Relaxed structures: TbTaO4

Films of TbTaO4 with (010) faces were cut to different thicknesses. Each has the bulk's composition, and bare surfaces. The in-plane lattice was held at the bulk's, and all atoms relaxed.

TbTaO4 (C2/c), spin-polarized, relaxed in PBEsol:
{"group": "C2/c", "cell": {"a": 6.961, "b": 10.941, "c": 5.062, "beta": 130.26}, "sites": [["O", "8f", 0.1575, 0.2895, 0.162], ["O", "8f", 0.241, 0.4692, 0.712], ["Ta", "4e", 0, 0.3994, 0.25], ["Tb", "4e", 0, 0.1309, 0.75]]}

TbTaO4 (C2/c), spin-polarized, relaxed in r2SCAN:
{"group": "C2/c", "cell": {"a": 7.006, "b": 11.045, "c": 5.062, "beta": 130.21}, "sites": [["O", "8f", 0.1576, 0.2916, 0.1626], ["O", "8f", 0.239, 0.4676, 0.7125], ["Ta", "4e", 0, 0.3997, 0.25], ["Tb", "4e", 0, 0.1319, 0.75]]}

The (010) surface of TbTaO4 (C2/c), 5.5 Å film, spin-polarized, relaxed in PBEsol:
12
Lattice="5.3419 -0.0006 0 -0.5338 5.0332 0 0 0 17.7966" pbc="T T F"
O 3.578 2.833 6.571
O 0.963 4.716 6.571
Tb -0.133 1.258 7.526
Ta 2.271 3.775 7.472
O 3.69 0.053 8.488
O 1.385 2.463 8.488
O 1.019 0.054 9.309
O 4.056 2.462 9.309
Tb 2.538 1.258 10.271
Ta -0.4 3.775 10.324
O 0.907 2.833 11.226
O 3.634 4.716 11.226

The (010) surface of TbTaO4 (C2/c), 10.9 Å film, spin-polarized, relaxed in PBEsol:
24
Lattice="5.3419 -0.0006 0 -0.5338 5.0332 0 0 0 23.2676" pbc="T T F"
O 3.596 2.881 6.56
O 0.945 4.669 6.56
Tb -0.133 1.258 7.517
Ta 2.271 3.775 7.472
O 3.617 0.127 8.461
O 1.458 2.389 8.461
O 4.15 2.601 9.318
O 0.392 4.949 9.318
Tb 2.538 1.258 10.193
Ta -0.4 3.775 10.53
O 0.997 2.647 11.282
O 3.544 4.902 11.282
O 1.264 0.131 11.985
O 3.811 2.385 11.985
Ta -0.133 1.258 12.738
Tb 2.271 3.775 13.075
O 4.417 0.084 13.95
O 0.658 2.432 13.95
O 3.35 2.644 14.807
O 1.191 4.905 14.807
Ta 2.538 1.258 15.796
Tb -0.4 3.775 15.75
O 3.863 0.364 16.708
O 1.212 2.152 16.708
